Zn4SeTe3 (Pmm2)

This crystal was modelled from Cd4SeTe3 (Pmm2; itself made from CdTe by substitution) by replacing Cd by Zn.

How was it computed?
VASP relaxed the cell in PBEsol, with PBE PAW potentials (Zn, Se, Te), a 450 eV cutoff, Gaussian smearing of 0.02 eV. That geometry also served for the hybrid HSE06@PBE (GPAW). A copy was also relaxed with the machine-learned potential PET-OMAD-S+D3(BJ).

Computing times, on virtual CPUs of a shared Intel Xeon server
Method | k-points | One run
PBEsol (VASP) | 6×3×4 | not given
r2SCAN+D3(BJ) (VASP) | 6×3×4 | not given
HSE06@PBE (GPAW) | 3×2×2 | 92 s on 2 CPUs
PET-OMAD-S+D3(BJ) | n/a | under 1 s on 1 CPU
One run is the wall time to compute the 8-atom cell from scratch, at fixed geometry with those k-points, plus any analysis of its bands, orbitals and charges, which differs between methods.

Spin-orbit coupling is left out of the properties listed below, though the crystal holds Te.

What does the calculation predict?
Band gap (eV): PBEsol gives 0.99, HSE06@PBE gives 1.97
Formation energy (eV/atom): PBEsol gives −0.453, PET-OMAD-S+D3(BJ) gives −0.374
Volume per atom (Å³): PBEsol gives 26.49, PET-OMAD-S+D3(BJ) gives 25.57
Bulk modulus (GPa): PBEsol gives 53, PET-OMAD-S+D3(BJ) gives 57
Harmonic-mean electron mass (m_e): PBEsol gives 0.085
Shear modulus (GPa): PBEsol gives 25, PET-OMAD-S+D3(BJ) gives 24

In PBEsol the gap is direct; the valence edge is mainly Te p.

What is known of its stability?
At 0 K, PBEsol finds no imaginary vibration at the zone centre.

Where are the atoms?
{"space_group": "Pmm2 (No. 25)", "abc_angstrom": [4.222, 8.448, 5.941], "angles": [90, 90, 90], "sites": [["Se", "1d", 0.5, 0.5, 0.2493], ["Zn", "1a", 0, 0, 0.9921], ["Zn", "2h", 0.5, 0.2632, 0.4909], ["Zn", "1b", 0, 0.5, 0.0252], ["Te", "1c", 0.5, 0, 0.2511], ["Te", "2g", 0, 0.2575, 0.7503]]}